Relaxed structures: Zn8SSe7

One point defect at a time was put into Zn8SSe7: Zn vacancy (site 4 of 6); Se vacancy (site 1 of 5); Se interstitial. The perfect cell has 32 atoms. Its lattice was held, and the atoms relaxed.

Zn8SSe7 (P1), relaxed in r2SCAN+rVV10:
32
Lattice="0 7.9136 0 -6.5025 -3.9568 6.8528 6.5032 -3.9568 6.8534" pbc="T T T"
Zn -0.044 3.957 1.057
Zn 0.014 0 1.158
Se -0.818 1.993 2.289
Se -0.818 5.92 2.289
Se -4.068 -1.981 4.581
Zn -0.015 -2.04 4.603
Se 2.435 -1.976 4.581
Se -4.068 1.981 4.581
Zn -0.015 2.039 4.603
Se 2.435 1.976 4.581
Zn -3.23 0 5.714
Se -0.8 0 5.713
Zn 3.334 0 5.705
Zn -3.168 3.957 5.705
S -0.817 3.957 5.699
Zn 3.273 3.957 5.714
Zn -0.044 -3.957 7.91
Se -4.047 -3.957 7.983
Se 2.403 -3.957 7.983
Se -4.1 0 7.983
Zn 0.015 0 8.011
Se 2.455 0 7.983
Zn -3.258 -1.967 9.139
Se -0.818 -1.994 9.142
Zn 3.245 -1.989 9.14
Zn -3.258 1.968 9.139
Se -0.818 1.993 9.142
Zn 3.245 1.989 9.14
Zn -0.014 -5.874 11.456
Zn -0.014 -2.04 11.456
S -0.817 -3.957 12.552
Se -0.8 0 12.566

A neutral Zn vacancy (site 4 of 6) in Zn8SSe7 (P1), 32-atom cell, spin-polarized, relaxed in r2SCAN:
31
Lattice="0 7.9499 0 -6.5296 -3.9749 6.8843 6.5301 -3.9749 6.8847" pbc="T T T"
Zn -0.055 3.978 1.089
Se -0.8 1.965 2.257
Se -0.796 5.989 2.259
Zn -0.039 -2.056 4.572
Se -4.08 -2.005 4.603
Se 2.445 -1.991 4.588
Se -4.081 2 4.603
Se 2.445 1.989 4.589
Zn -0.04 2.057 4.572
Zn -3.262 -0.003 5.74
Se -0.808 0 5.729
Zn 3.348 -0.001 5.718
S -0.808 3.976 5.738
Zn 3.337 3.975 5.727
Zn -3.175 3.972 5.82
Se -4.214 -3.978 8
Zn -0.023 -3.973 7.963
Se 2.433 -3.976 8.024
Se -4.113 -0.002 8.028
Zn 0.001 0.001 8.043
Se 2.461 0 8.017
Zn -3.297 -2.051 9.131
Zn -3.294 2.048 9.129
Se -0.828 -1.999 9.2
Zn 3.321 -1.984 9.192
Se -0.826 2.001 9.199
Zn 3.324 1.983 9.191
Zn -0.022 -5.936 11.55
Zn -0.021 -2.012 11.552
S -0.817 -3.974 12.614
Se -0.782 0.003 12.702

A neutral Zn vacancy (site 4 of 6) in Zn8SSe7 (P1), 32-atom cell, spin-polarized, relaxed in PBEsol:
31
Lattice="0 7.9042 -0.0001 -6.4929 -3.9522 6.8427 6.4934 -3.9522 6.8432" pbc="T T T"
Zn -0.077 3.956 1.098
Se -0.774 1.911 2.226
Se -0.769 6.006 2.223
Zn -0.044 -2.045 4.537
Zn -0.048 2.05 4.537
Se -4.061 -1.996 4.569
Se 2.433 -1.985 4.562
Se -4.062 1.987 4.57
Se 2.429 1.979 4.562
Zn -3.248 -0.004 5.706
Se -0.803 0.002 5.694
Zn 3.334 -0.002 5.681
Zn 3.348 3.948 5.683
S -0.811 3.956 5.697
Zn -3.165 3.947 5.782
Se -4.224 -3.959 7.949
Zn -0.023 -3.948 7.908
Se 2.421 -3.954 7.967
Se -4.1 -0.004 7.981
Zn 0.003 0.002 7.998
Se 2.456 -0.001 7.973
Zn -3.282 -2.047 9.074
Se -0.824 -1.99 9.144
Zn 3.316 -1.981 9.134
Zn -3.279 2.036 9.073
Se -0.824 1.995 9.143
Zn 3.321 1.977 9.131
Zn -0.037 -5.916 11.489
Zn -0.038 -1.98 11.49
S -0.811 -3.949 12.541
Se -0.748 0.005 12.695

A neutral Zn vacancy (site 4 of 6) in Zn8SSe7 (P1), 32-atom cell, spin-polarized, relaxed in r2SCAN+rVV10:
31
Lattice="0 7.9136 0 -6.5025 -3.9568 6.8528 6.5032 -3.9568 6.8534" pbc="T T T"
Zn -0.064 3.96 1.093
Se -0.784 1.927 2.231
Se -0.78 5.993 2.232
Zn -0.041 -2.044 4.544
Zn -0.042 2.047 4.544
Se -4.064 -1.996 4.577
Se 2.435 -1.984 4.569
Se -4.064 1.99 4.578
Se 2.434 1.982 4.57
Zn -3.249 -0.003 5.715
Se -0.804 0.001 5.705
Zn 3.336 -0.001 5.691
S -0.81 3.959 5.706
Zn 3.337 3.956 5.702
Zn -3.167 3.953 5.794
Zn -0.026 -3.954 7.922
Se -4.22 -3.961 7.962
Se 2.418 -3.958 7.985
Se -4.101 -0.002 7.992
Zn 0.004 0.002 8.01
Se 2.456 -0.001 7.984
Zn -3.287 -2.045 9.089
Zn 3.317 -1.98 9.147
Zn -3.284 2.04 9.087
Zn 3.321 1.978 9.146
Se -0.828 -1.99 9.16
Se -0.826 1.994 9.159
Zn -0.025 -5.915 11.502
Zn -0.024 -1.995 11.505
S -0.813 -3.955 12.558
Se -0.764 0.003 12.68

A neutral Se vacancy (site 1 of 5) in Zn8SSe7 (P1), 32-atom cell, relaxed in r2SCAN:
31
Lattice="0 7.9499 0 -6.5296 -3.9749 6.8843 6.5301 -3.9749 6.8847" pbc="T T T"
Zn -0.038 4.023 1.092
Zn -0.075 -0.03 1.159
Se -0.819 2.021 2.293
Se -0.966 5.956 2.35
Se -4.107 1.934 4.546
Zn -0.009 -2.01 4.605
Se 2.458 -1.969 4.624
Zn -0.029 1.95 4.627
Se 2.462 2.008 4.605
Zn -3.61 -0.446 5.284
Se -0.997 -0.065 5.703
S -0.783 3.933 5.728
Zn 3.378 4.001 5.742
Zn 3.393 0.042 5.771
Zn -3.006 3.473 5.992
Se -4.107 -0.026 7.856
Zn -0.009 -3.952 7.958
Se 2.447 -3.92 8.036
Zn -0.023 0.004 7.983
Se -4.098 -4.004 8.061
Se 2.442 0.168 8.095
Zn 3.25 -1.883 9.126
Se -0.836 -1.982 9.177
Zn -3.29 -1.934 9.151
Zn -3.234 1.913 9.19
Se -0.752 2.02 9.216
Zn 3.007 2.179 9.613
Zn 0.465 -5.691 11.427
Zn -0.049 -1.956 11.524
S -0.758 -3.933 12.602
Se -0.674 0.166 12.565

A neutral Se vacancy (site 1 of 5) in Zn8SSe7 (P1), 32-atom cell, relaxed in PBEsol:
31
Lattice="0 7.9042 -0.0001 -6.4929 -3.9522 6.8427 6.4934 -3.9522 6.8432" pbc="T T T"
Zn -0.042 4.003 1.084
Zn -0.084 -0.037 1.151
Se -0.815 2.009 2.277
Se -0.983 5.918 2.336
Se -4.085 1.915 4.517
Zn -0.009 -2.002 4.571
Se 2.445 -1.959 4.597
Zn -0.033 1.94 4.6
Se 2.447 1.994 4.58
Zn -3.581 -0.437 5.264
Se -1.002 -0.068 5.667
Zn 3.383 0.039 5.735
S -0.775 3.913 5.688
Zn 3.366 3.976 5.708
Zn -2.993 3.463 5.953
Se -4.083 -0.024 7.801
Zn -0.009 -3.931 7.904
Zn -0.022 0 7.933
Se -4.083 -3.981 8.019
Se 2.436 -3.902 7.99
Se 2.43 0.179 8.047
Se -0.832 -1.974 9.121
Zn -3.275 -1.922 9.097
Zn 3.229 -1.869 9.066
Zn -3.209 1.903 9.131
Se -0.738 2.005 9.163
Zn 2.962 2.17 9.588
Zn 0.496 -5.655 11.351
Zn -0.05 -1.947 11.457
S -0.744 -3.919 12.521
Se -0.662 0.175 12.48

A neutral Se vacancy (site 1 of 5) in Zn8SSe7 (P1), 32-atom cell, relaxed in r2SCAN+rVV10:
31
Lattice="0 7.9136 0 -6.5025 -3.9568 6.8528 6.5032 -3.9568 6.8534" pbc="T T T"
Zn -0.043 4.008 1.085
Zn -0.081 -0.034 1.155
Se -0.817 2.013 2.281
Se -0.979 5.927 2.339
Se -4.091 1.921 4.523
Zn -0.006 -2.002 4.577
Se 2.448 -1.961 4.604
Zn -0.031 1.944 4.605
Se 2.45 1.998 4.586
Zn -3.58 -0.443 5.273
Se -0.998 -0.066 5.675
Zn 3.385 0.039 5.746
S -0.782 3.921 5.696
Zn 3.37 3.981 5.718
Zn -3.003 3.473 5.955
Se -4.091 -0.022 7.816
Zn -0.006 -3.933 7.916
Zn -0.022 0.003 7.945
Se -4.087 -3.983 8.025
Se 2.441 -3.912 8.003
Se 2.432 0.175 8.06
Se -0.834 -1.974 9.134
Zn -3.279 -1.923 9.111
Zn 3.234 -1.874 9.078
Zn -3.215 1.907 9.146
Se -0.745 2.011 9.176
Zn 2.97 2.165 9.611
Zn 0.493 -5.674 11.37
Zn -0.05 -1.95 11.471
S -0.749 -3.926 12.538
Se -0.664 0.171 12.501

A neutral Se interstitial in Zn8SSe7 (P1), 32-atom cell, relaxed in r2SCAN:
33
Lattice="0 7.9499 0 -6.5296 -3.9749 6.8843 6.5301 -3.9749 6.8847" pbc="T T T"
Zn 0.112 3.89 0.71
Zn 0.196 0.26 0.944
Se -0.882 6.098 1.021
Se -0.737 2.077 2.178
Se -1.258 5.267 3.164
Zn 0.038 2.205 4.544
Se -4.012 2.102 4.584
Se 2.483 2.086 4.588
Se 2.504 -1.912 4.665
Se -4.206 -1.896 4.803
Zn 0.121 -1.908 4.921
Zn -3.201 0.115 5.731
Zn 3.39 0.122 5.728
Se -0.776 0.179 5.704
Zn 3.338 4.017 5.792
Zn -3.11 4.055 5.767
S -0.753 4.001 5.858
Zn 0.04 -3.93 8.021
Se -4.041 0.069 8.021
Zn 0.048 0.071 7.975
Se 2.474 0.072 8.004
Se -3.956 -3.877 8.052
Se 2.482 -3.927 8.087
Se -0.756 -1.916 9.119
Se -0.85 2.033 9.07
Zn -3.183 -1.88 9.195
Zn 3.333 -1.901 9.157
Zn -3.308 2.048 9.217
Zn 3.028 2.029 9.378
Zn -0.061 -5.858 11.313
Zn 0.058 -1.976 11.41
S -0.817 -3.967 12.328
Se -0.778 0.102 12.422

A neutral Se interstitial in Zn8SSe7 (P1), 32-atom cell, relaxed in PBEsol:
33
Lattice="0 7.9042 -0.0001 -6.4929 -3.9522 6.8427 6.4934 -3.9522 6.8432" pbc="T T T"
Zn 0.097 3.888 0.718
Zn 0.198 0.241 0.957
Se -0.947 6.075 1.001
Se -0.729 2.066 2.164
Se -1.237 5.165 3.158
Zn 0.038 2.2 4.511
Se 2.5 -1.896 4.646
Se -3.99 2.095 4.552
Se 2.469 2.076 4.559
Se -4.174 -1.882 4.769
Zn 0.123 -1.884 4.88
Zn -3.187 0.121 5.698
Zn 3.38 0.13 5.695
Se -0.774 0.186 5.662
Zn -3.087 4.036 5.721
S -0.747 3.984 5.814
Zn 3.319 3.994 5.76
Zn 0.052 0.066 7.92
Se -3.928 -3.857 7.998
Zn 0.037 -3.905 7.973
Se 2.466 -3.903 8.039
Se -4.029 0.078 7.973
Se 2.466 0.072 7.954
Se -0.844 2.016 9.013
Zn -3.173 -1.864 9.136
Se -0.756 -1.903 9.064
Zn 3.319 -1.891 9.101
Zn -3.285 2.038 9.169
Zn 3.033 2.016 9.315
Zn -0.056 -5.829 11.248
Zn 0.059 -1.971 11.344
S -0.808 -3.945 12.257
Se -0.77 0.089 12.36

A neutral Se interstitial in Zn8SSe7 (P1), 32-atom cell, relaxed in r2SCAN+rVV10:
33
Lattice="0 7.9136 0 -6.5025 -3.9568 6.8528 6.5032 -3.9568 6.8534" pbc="T T T"
Zn 0.103 3.865 0.697
Zn 0.198 0.247 0.937
Se -0.9 6.066 1.005
Se -0.735 2.059 2.163
Se -1.24 5.222 3.151
Zn 0.037 2.205 4.514
Se -3.996 2.1 4.565
Se 2.471 2.08 4.57
Se 2.497 -1.901 4.654
Se -4.187 -1.885 4.792
Zn 0.123 -1.893 4.9
Zn -3.189 0.122 5.711
Zn 3.38 0.128 5.705
Se -0.775 0.186 5.668
Zn -3.092 4.04 5.745
S -0.748 3.986 5.834
Zn 3.325 3.999 5.774
Zn 0.051 0.068 7.928
Se -3.938 -3.861 8.021
Zn 0.042 -3.912 7.99
Se -4.034 0.072 7.989
Se 2.466 0.073 7.969
Se 2.473 -3.912 8.059
Se -0.851 2.018 9.018
Se -0.754 -1.904 9.073
Zn 3.321 -1.892 9.117
Zn -3.172 -1.868 9.156
Zn -3.298 2.037 9.185
Zn 3.023 2.017 9.346
Zn -0.055 -5.834 11.248
Zn 0.06 -1.964 11.356
S -0.813 -3.951 12.257
Se -0.774 0.103 12.361
